Relaxed structures: AgCu

Films of AgCu with (001) faces were cut to different thicknesses. Each has the bulk's composition, and bare surfaces. Indices refer to the conventional cell of the ordered crystal (P21/m). On the tetragonal axes of the simpler crystal in which Cu and Ag aren't told apart, (001) is of the type {100}. The in-plane lattice was held at the bulk's, and all atoms relaxed.

The (001) surface of AgCu (P21/m), 6.0 Å film, relaxed in r2SCAN (VASP):
8
Lattice="6.8255 0 0 0 2.8071 0 0 0 17.6306" pbc="T T F"
Ag 1.202 0.702 6.629
Cu 3.825 0.702 6.754
Ag 5.796 2.105 7.731
Cu 2.659 2.105 8.367
Cu 0.723 0.702 9.264
Ag 4.411 0.702 9.899
Cu 6.382 2.105 10.877
Ag 2.18 2.105 11.001

The (001) surface of AgCu (P21/m), 6.0 Å film, relaxed in PBEsol (GPAW):
8
Lattice="6.7847 0 0 0 2.7925 0 0 0 17.6306" pbc="T T F"
Ag 1.186 0.698 6.662
Cu 3.808 0.698 6.743
Ag 5.755 2.094 7.747
Cu 2.657 2.094 8.369
Cu 0.705 0.698 9.261
Ag 4.391 0.698 9.884
Cu 6.338 2.094 10.888
Ag 2.175 2.094 10.968

The (001) surface of AgCu (P21/m), 12.0 Å film, relaxed in r2SCAN (VASP):
16
Lattice="6.8255 0 0 0 2.8071 0 0 0 23.6109" pbc="T T F"
Ag 1.285 0.702 6.461
Cu 3.872 0.702 6.93
Ag 5.979 2.105 7.662
Cu 2.445 2.105 8.37
Cu 0.657 0.702 9.417
Ag 4.392 0.702 9.634
Cu 6.204 2.105 10.989
Ag 2.276 2.105 11.067
Ag 4.488 0.702 12.544
Cu 0.559 0.702 12.621
Ag 2.371 2.105 13.977
Cu 6.107 2.105 14.194
Cu 4.318 0.702 15.241
Ag 0.784 0.702 15.949
Cu 2.891 2.105 16.681
Ag 5.478 2.105 17.15

The (001) surface of AgCu (P21/m), 12.0 Å film, relaxed in PBEsol (GPAW):
16
Lattice="6.7847 0 0 0 2.7925 0 0 0 23.6109" pbc="T T F"
Ag 1.248 0.698 6.554
Cu 3.848 0.698 6.938
Ag 5.919 2.094 7.725
Cu 2.455 2.094 8.406
Cu 0.658 0.698 9.436
Ag 4.359 0.698 9.662
Cu 6.152 2.094 10.999
Ag 2.274 2.094 11.075
Ag 4.449 0.698 12.536
Cu 0.57 0.698 12.612
Ag 2.363 2.094 13.949
Cu 6.065 2.094 14.175
Cu 4.268 0.698 15.205
Ag 0.803 0.698 15.885
Cu 2.875 2.094 16.673
Ag 5.475 2.094 17.057

The (001) surface of AgCu (P21/m), 17.9 Å film, relaxed in r2SCAN (VASP):
24
Lattice="6.8255 0 0 0 2.8071 0 0 0 29.5911" pbc="T T F"
Ag 1.302 0.702 6.46
Cu 3.864 0.702 6.925
Ag 5.975 2.105 7.596
Cu 2.457 2.105 8.383
Cu 0.631 0.702 9.364
Ag 4.442 0.702 9.607
Cu 6.276 2.105 11.024
Ag 2.24 2.105 11.053
Ag 4.491 0.702 12.444
Cu 0.552 0.702 12.75
Ag 2.518 2.105 13.924
Cu 5.909 2.105 14.194
Cu 4.236 0.702 15.397
Ag 0.801 0.702 15.667
Cu 2.767 2.105 16.841
Ag 5.653 2.105 17.147
Ag 1.08 0.702 18.538
Cu 3.869 0.702 18.567
Ag 5.703 2.105 19.984
Cu 2.688 2.105 20.228
Cu 0.862 0.702 21.208
Ag 4.17 0.702 21.996
Cu 6.281 2.105 22.666
Ag 2.018 2.105 23.131

The (001) surface of AgCu (P21/m), 17.9 Å film, relaxed in PBEsol (GPAW):
24
Lattice="6.7847 0 0 0 2.7925 0 0 0 29.5911" pbc="T T F"
Ag 1.281 0.698 6.576
Cu 3.854 0.698 6.968
Ag 5.933 2.094 7.693
Cu 2.472 2.094 8.447
Cu 0.643 0.698 9.419
Ag 4.413 0.698 9.665
Ag 2.242 2.094 11.096
Cu 6.224 2.094 11.064
Ag 4.446 0.698 12.472
Cu 0.573 0.698 12.763
Ag 2.508 2.094 13.944
Cu 5.874 2.094 14.191
Cu 4.21 0.698 15.4
Ag 0.792 0.698 15.647
Cu 2.726 2.094 16.828
Ag 5.638 2.094 17.119
Ag 1.057 0.698 18.495
Cu 3.86 0.698 18.527
Ag 5.671 2.094 19.926
Cu 2.657 2.094 20.172
Cu 0.827 0.698 21.144
Ag 4.151 0.698 21.898
Cu 6.231 2.094 22.623
Ag 2.019 2.094 23.016
